Computed properties of CrWCl5F (P1)

CrWCl5F was built from CrMoF6 (P-1) by replacing Mo by W, then replacing 83.3% of the F by Cl in an ordered pattern.

Method
We optimised the atoms and lattice with plane-wave PBEsol in our DFT code. We then ran r2SCAN (VASP) and the hybrid HISS (our DFT code) on the result.

Computing times, on virtual CPUs of a shared AMD EPYC server
Method | k-points | One run
PBEsol (our DFT code) | 9×9×9 | 4.2 min on 4 CPUs
r2SCAN (VASP) | 9×9×9 | not given
HISS (our DFT code) | 5×5×5 | 2.6 min on 4 CPUs
HSE06 (our DFT code) | 9×9×9 | 6.6 min on 16 CPUs
One run is the wall time to compute the 8-atom cell from scratch, at fixed geometry with those k-points, plus any analysis of its bands, orbitals and charges, which differs between methods.

PBEsol often misses the gap of magnetic compounds like this one. HISS is a doubly range-separated hybrid on PBE, with exact exchange only at middle range. The density of states is a broadened average over interpolated bands, and can be 20% or more from the value at the Fermi level itself. Bulk CrWCl5F was computed with parallel spins. At its relaxed geometry under PBEsol, the lower of two antiparallel starts ends about 155 meV per magnetic atom lower, so the moment, gap and stability given are not the ground state's.

Structure
data_CrWCl5F
_symmetry_space_group_name_H-M 'P1'
_symmetry_Int_Tables_number 1
_cell_length_a 5.803
_cell_length_b 5.809
_cell_length_c 6.215
_cell_angle_alpha 93.57
_cell_angle_beta 115.77
_cell_angle_gamma 117.75
loop_
_atom_site_label
_atom_site_fract_x
_atom_site_fract_y
_atom_site_fract_z
Cl1 0.4944 0.8988 0.7492
Cl2 0.4985 0.0941 0.2658
Cl3 0.8247 0.7326 0.2401
Cl4 0.1528 0.2523 0.7528
F1 0.9097 0.6525 0.7546
Cl5 0.137 0.3915 0.2404
Cr1 0.9912 0.9753 0.9879
W1 0.9918 0.5029 0.5092

Properties
Method | Formation energy (eV/atom) | Spin moment per atom (μB) | Volume per atom (Å³) | Density of states within 0.4 eV of E_F (states/eV per atom)
PBEsol | −1.043 | 0.18 | 19.69 | 0.65
r2SCAN | n/a | 0.10 | n/a | 0.51
HISS | n/a | 0.00 | n/a | n/a

It has no band gap in PBEsol, and the states at the Fermi level are mainly W d and Cr d.

Stability
Its PBEsol energy of mixing from CrWF6 and CrWCl6 in the R-3 structure is +33 meV/atom.